Relaxed structures: Ga4NAs2Sb

In Ga4NAs2Sb, one Ga atom in 16 (next to 2 N) was replaced by Cd or Pb. All runs used one cell of 32 atoms, in which the atoms and the lattice relaxed.

Ga4NAs2Sb (Pmm2), relaxed in r2SCAN:
{"group": "Pmm2", "cell": {"a": 3.887, "b": 7.886, "c": 5.391}, "sites": [["As", "2h", 0.5, 0.2768, 0.0032], ["Ga", "1c", 0.5, 0, 0.1937], ["Ga", "1d", 0.5, 0.5, 0.3242], ["Ga", "2g", 0, 0.3005, 0.7309], ["N", "1b", 0, 0.5, 0.5108], ["Sb", "1a", 0, 0, 0.5032]]}

Cd substituting for Ga (next to 2 N) in Ga4NAs2Sb (Pmm2), 1 in 16, relaxed in r2SCAN:
{"group": "Fmm2", "cell": {"a": 15.366, "b": 15.799, "c": 10.991}, "sites": [["As", "8c", 0, 0.1089, 0.3783], ["As", "8c", 0, 0.1138, 0.8772], ["As", "16e", 0.2475, 0.1115, 0.8697], ["Cd", "4a", 0, 0, 0.7034], ["Ga", "4a", 0, 0, 0.2147], ["Ga", "8b", 0.25, 0.25, 0.2816], ["Ga", "8c", 0, 0.2483, 0.2877], ["Ga", "8d", 0.2462, 0, 0.2088], ["Ga", "16e", 0.1236, 0.1004, 0.0111], ["Ga", "16e", 0.131, 0.0995, 0.5084], ["N", "8d", 0.1225, 0, 0.1199], ["N", "8d", 0.1439, 0, 0.6105], ["Sb", "16e", 0.1244, 0.2498, 0.6244]]}

Cd substituting for Ga (next to 2 N) in Ga4NAs2Sb (Pmm2), 1 in 16, relaxed in PBEsol:
{"group": "Fmm2", "cell": {"a": 15.278, "b": 15.762, "c": 10.972}, "sites": [["As", "8c", 0, 0.1083, 0.3781], ["As", "8c", 0, 0.1124, 0.8757], ["As", "16e", 0.2474, 0.111, 0.8695], ["Cd", "4a", 0, 0, 0.7014], ["Ga", "4a", 0, 0, 0.2134], ["Ga", "8b", 0.25, 0.25, 0.2823], ["Ga", "8c", 0, 0.2484, 0.2892], ["Ga", "8d", 0.2458, 0, 0.2083], ["Ga", "16e", 0.1235, 0.1003, 0.0113], ["Ga", "16e", 0.1307, 0.0995, 0.5088], ["N", "8d", 0.1224, 0, 0.1206], ["N", "8d", 0.1429, 0, 0.6117], ["Sb", "16e", 0.1241, 0.2499, 0.6238]]}

Pb substituting for Ga (next to 2 N) in Ga4NAs2Sb (Pmm2), 1 in 16, relaxed in r2SCAN:
{"group": "Fmm2", "cell": {"a": 15.613, "b": 15.717, "c": 11.048}, "sites": [["As", "8c", 0, 0.1088, 0.3823], ["As", "8c", 0, 0.1139, 0.8835], ["As", "16e", 0.2461, 0.1118, 0.8684], ["Ga", "4a", 0, 0, 0.2168], ["Ga", "8b", 0.25, 0.25, 0.2797], ["Ga", "8c", 0, 0.2482, 0.2874], ["Ga", "8d", 0.2397, 0, 0.2077], ["Ga", "16e", 0.1243, 0.1006, 0.0125], ["Ga", "16e", 0.1354, 0.0996, 0.5073], ["N", "8d", 0.12, 0, 0.1215], ["N", "8d", 0.1591, 0, 0.6056], ["Pb", "4a", 0, 0, 0.6911], ["Sb", "16e", 0.1244, 0.2493, 0.626]]}

Pb substituting for Ga (next to 2 N) in Ga4NAs2Sb (Pmm2), 1 in 16, relaxed in PBEsol:
{"group": "Fmm2", "cell": {"a": 15.535, "b": 15.674, "c": 11.022}, "sites": [["As", "8c", 0, 0.1078, 0.3832], ["As", "8c", 0, 0.1121, 0.8815], ["As", "16e", 0.246, 0.1114, 0.8682], ["Ga", "4a", 0, 0, 0.2157], ["Ga", "8b", 0.25, 0.25, 0.2795], ["Ga", "8c", 0, 0.2481, 0.2898], ["Ga", "8d", 0.2388, 0, 0.2076], ["Ga", "16e", 0.124, 0.1003, 0.0125], ["Ga", "16e", 0.1354, 0.0996, 0.5079], ["N", "8d", 0.1195, 0, 0.1223], ["N", "8d", 0.1589, 0, 0.6069], ["Pb", "4a", 0, 0, 0.6868], ["Sb", "16e", 0.1235, 0.2495, 0.6255]]}
